Relaxed structures: Al4Nb3C6

One point defect at a time was put into Al4Nb3C6: C vacancy (next to 3 Al and 3 Nb); Al-on-Nb antisite (site 1 of 2). The perfect cell has 52 atoms. Its lattice was held, and the atoms relaxed.

Al4Nb3C6 (R-3m), relaxed in r2SCAN+SOC:
{"group": "R-3m", "cell": {"a": 3.258, "c": 47.814}, "sites": [["Al", "6c", 0, 0, 0.2667], ["Al", "6c", 0, 0, 0.3527], ["C", "6c", 0, 0, 0.1934], ["C", "6c", 0, 0, 0.3068], ["C", "6c", 0, 0, 0.4192], ["Nb", "3b", 0, 0, 0.5], ["Nb", "6c", 0, 0, 0.1149]]}

A neutral C vacancy (next to 3 Al and 3 Nb) in Al4Nb3C6 (R-3m), 52-atom cell, relaxed in r2SCAN:
{"group": "R3m", "cell": {"a": 6.517, "c": 47.815}, "sites": [["Al", "3a", 0, 0, 0.147], ["Al", "3a", 0, 0, 0.2333], ["Al", "3a", 0, 0, 0.7671], ["Al", "3a", 0, 0, 0.8528], ["Al", "9b", 0.0005, 0.5002, 0.8529], ["Al", "9b", 0.0009, 0.5004, 0.2334], ["Al", "9b", 0.1669, 0.3337, 0.4807], ["Al", "9b", 0.174, 0.3479, 0.0997], ["C", "3a", 0, 0, 0.1931], ["C", "3a", 0, 0, 0.307], ["C", "3a", 0, 0, 0.6934], ["C", "3a", 0, 0, 0.807], ["C", "3a", 0, 0, 0.9191], ["C", "9b", 0.0002, 0.5001, 0.1931], ["C", "9b", 0.0003, 0.5001, 0.8064], ["C", "9b", 0.0003, 0.5002, 0.919], ["C", "9b", 0.0005, 0.5003, 0.081], ["C", "9b", 0.0043, 0.5021, 0.694], ["C", "9b", 0.167, 0.3339, 0.6401], ["Nb", "3a", 0, 0, 0.0006], ["Nb", "3a", 0, 0, 0.384], ["Nb", "3a", 0, 0, 0.6154], ["Nb", "9b", 0.0048, 0.5024, 0.9998], ["Nb", "9b", 0.0147, 0.5074, 0.3854], ["Nb", "9b", 0.1671, 0.3341, 0.9479]]}

A neutral C vacancy (next to 3 Al and 3 Nb) in Al4Nb3C6 (R-3m), 52-atom cell, relaxed in PBEsol:
{"group": "R3m", "cell": {"a": 6.495, "c": 47.614}, "sites": [["Al", "3a", 0, 0, 0.1471], ["Al", "3a", 0, 0, 0.2335], ["Al", "3a", 0, 0, 0.7662], ["Al", "3a", 0, 0, 0.853], ["Al", "9b", 0.0002, 0.5001, 0.8529], ["Al", "9b", 0.0124, 0.5062, 0.2341], ["Al", "9b", 0.1668, 0.3336, 0.4803], ["Al", "9b", 0.167, 0.334, 0.0995], ["C", "3a", 0, 0, 0.0803], ["C", "3a", 0, 0, 0.1933], ["C", "3a", 0, 0, 0.3069], ["C", "3a", 0, 0, 0.6928], ["C", "3a", 0, 0, 0.8067], ["C", "9b", 0.0006, 0.5003, 0.693], ["C", "9b", 0.1667, 0.3335, 0.1401], ["C", "9b", 0.1667, 0.3335, 0.4137], ["C", "9b", 0.1669, 0.3337, 0.253], ["C", "9b", 0.1669, 0.3338, 0.5271], ["C", "9b", 0.1686, 0.3373, 0.6396], ["Nb", "3a", 0, 0, 0.3844], ["Nb", "3a", 0, 0, 0.6159], ["Nb", "3a", 0, 0, 0.9994], ["Nb", "9b", 0.0008, 0.5004, 0.3851], ["Nb", "9b", 0.1692, 0.3385, 0.3335], ["Nb", "9b", 0.174, 0.3479, 0.9485]]}

A neutral C vacancy (next to 3 Al and 3 Nb) in Al4Nb3C6 (R-3m), 52-atom cell, relaxed in r2SCAN+SOC:
{"group": "R3m", "cell": {"a": 6.517, "c": 47.814}, "sites": [["Al", "3a", 0, 0, 0.147], ["Al", "3a", 0, 0, 0.2333], ["Al", "3a", 0, 0, 0.7671], ["Al", "3a", 0, 0, 0.8528], ["Al", "9b", 0.0005, 0.5002, 0.8529], ["Al", "9b", 0.0009, 0.5004, 0.2334], ["Al", "9b", 0.1669, 0.3337, 0.4807], ["Al", "9b", 0.174, 0.348, 0.0997], ["C", "3a", 0, 0, 0.1931], ["C", "3a", 0, 0, 0.307], ["C", "3a", 0, 0, 0.6934], ["C", "3a", 0, 0, 0.807], ["C", "3a", 0, 0, 0.9191], ["C", "9b", 0.0002, 0.5001, 0.1931], ["C", "9b", 0.0003, 0.5001, 0.8064], ["C", "9b", 0.0003, 0.5002, 0.919], ["C", "9b", 0.0005, 0.5003, 0.081], ["C", "9b", 0.0043, 0.5021, 0.694], ["C", "9b", 0.167, 0.3339, 0.6401], ["Nb", "3a", 0, 0, 0.0006], ["Nb", "3a", 0, 0, 0.3839], ["Nb", "3a", 0, 0, 0.6154], ["Nb", "9b", 0.0047, 0.5023, 0.9998], ["Nb", "9b", 0.0149, 0.5074, 0.3853], ["Nb", "9b", 0.1671, 0.3342, 0.9479]]}

A neutral Al-on-Nb antisite (site 1 of 2) in Al4Nb3C6 (R-3m), 52-atom cell, relaxed in r2SCAN:
{"group": "R-3m", "cell": {"a": 6.517, "c": 47.815}, "sites": [["Al", "3b", 0, 0, 0.5], ["Al", "6c", 0, 0, 0.2662], ["Al", "6c", 0, 0, 0.3529], ["Al", "18h", 0.0002, 0.5001, 0.3528], ["Al", "18h", 0.0005, 0.5002, 0.7335], ["C", "6c", 0, 0, 0.1934], ["C", "6c", 0, 0, 0.3065], ["C", "6c", 0, 0, 0.4194], ["C", "18h", 0, 0.5, 0.6933], ["C", "18h", 0.0012, 0.5006, 0.5804], ["C", "18h", 0.0082, 0.5041, 0.1928], ["Nb", "6c", 0, 0, 0.1151], ["Nb", "9d", 0, 0.5, 0.5], ["Nb", "18h", 0.0026, 0.5013, 0.1156]]}

A neutral Al-on-Nb antisite (site 1 of 2) in Al4Nb3C6 (R-3m), 52-atom cell, relaxed in PBEsol:
{"group": "R-3m", "cell": {"a": 6.495, "c": 47.614}, "sites": [["Al", "3b", 0, 0, 0.5], ["Al", "6c", 0, 0, 0.2657], ["Al", "6c", 0, 0, 0.3531], ["Al", "18h", 0.0003, 0.5001, 0.353], ["Al", "18h", 0.0007, 0.5004, 0.734], ["C", "6c", 0, 0, 0.1932], ["C", "6c", 0, 0, 0.3063], ["C", "6c", 0, 0, 0.42], ["C", "18h", 0.0001, 0.5, 0.6935], ["C", "18h", 0.001, 0.5005, 0.5798], ["C", "18h", 0.0076, 0.5038, 0.1926], ["Nb", "6c", 0, 0, 0.1156], ["Nb", "9d", 0, 0.5, 0.5], ["Nb", "18h", 0.0024, 0.5012, 0.1159]]}

A neutral Al-on-Nb antisite (site 1 of 2) in Al4Nb3C6 (R-3m), 52-atom cell, relaxed in r2SCAN+SOC:
{"group": "R-3m", "cell": {"a": 6.517, "c": 47.814}, "sites": [["Al", "3b", 0, 0, 0.5], ["Al", "6c", 0, 0, 0.2662], ["Al", "6c", 0, 0, 0.3529], ["Al", "18h", 0.0002, 0.5001, 0.3528], ["Al", "18h", 0.0005, 0.5002, 0.7335], ["C", "6c", 0, 0, 0.1934], ["C", "6c", 0, 0, 0.3065], ["C", "6c", 0, 0, 0.4194], ["C", "18h", 0, 0.5, 0.6933], ["C", "18h", 0.0012, 0.5006, 0.5804], ["C", "18h", 0.0082, 0.5041, 0.1928], ["Nb", "6c", 0, 0, 0.1151], ["Nb", "9d", 0, 0.5, 0.5], ["Nb", "18h", 0.0028, 0.5014, 0.1156]]}
